Relaxed structures: Zr6MnIn2

In Zr6MnIn2, a fraction x of the In atoms was replaced by Bi. Every composition used one cell of 9 atoms with 2 of these sites, and the atoms and the lattice relaxed.

Zr6MnIn2 (P-62m), relaxed in r2SCAN (VASP):
{"group": "P-62m", "cell": {"a": 8.157, "c": 3.377}, "sites": [["In", "2d", "1/3", "2/3", 0.5], ["Mn", "1a", 0, 0, 0], ["Zr", "3f", 0, 0.6229, 0], ["Zr", "3g", 0, 0.2427, 0.5]]}

Zr6MnIn2 (P-62m), relaxed in r2SCAN-L (VASP):
{"group": "P-62m", "cell": {"a": 8.162, "c": 3.375}, "sites": [["In", "2d", "1/3", "2/3", 0.5], ["Mn", "1a", 0, 0, 0], ["Zr", "3f", 0, 0.623, 0], ["Zr", "3g", 0, 0.2442, 0.5]]}

Zr6MnInBi (P-6), relaxed in r2SCAN-L (VASP):
{"group": "P-6", "cell": {"a": 8.007, "c": 3.562}, "sites": [["Bi", "1f", "2/3", "1/3", 0.5], ["In", "1d", "1/3", "2/3", 0.5], ["Mn", "1a", 0, 0, 0], ["Zr", "3j", 0.3854, 0.3839, 0], ["Zr", "3k", 0.0042, 0.2421, 0.5]]}

Zr6MnBi2 (P-62m), spin-polarized, relaxed in PBEsol (GPAW):
{"group": "P-62m", "cell": {"a": 7.844, "c": 3.623}, "sites": [["Bi", "2d", "1/3", "2/3", 0.5], ["Mn", "1a", 0, 0, 0], ["Zr", "3f", 0, 0.6095, 0], ["Zr", "3g", 0, 0.2369, 0.5]]}

Zr6MnBi2 (P-62m), spin-polarized, relaxed in r2SCAN (VASP) (doubtful):
{"group": "P-62m", "cell": {"a": 7.842, "c": 3.84}, "sites": [["Bi", "2d", "1/3", "2/3", 0.5], ["Mn", "1a", 0, 0, 0], ["Zr", "3f", 0, 0.6055, 0], ["Zr", "3g", 0, 0.2379, 0.5]]}
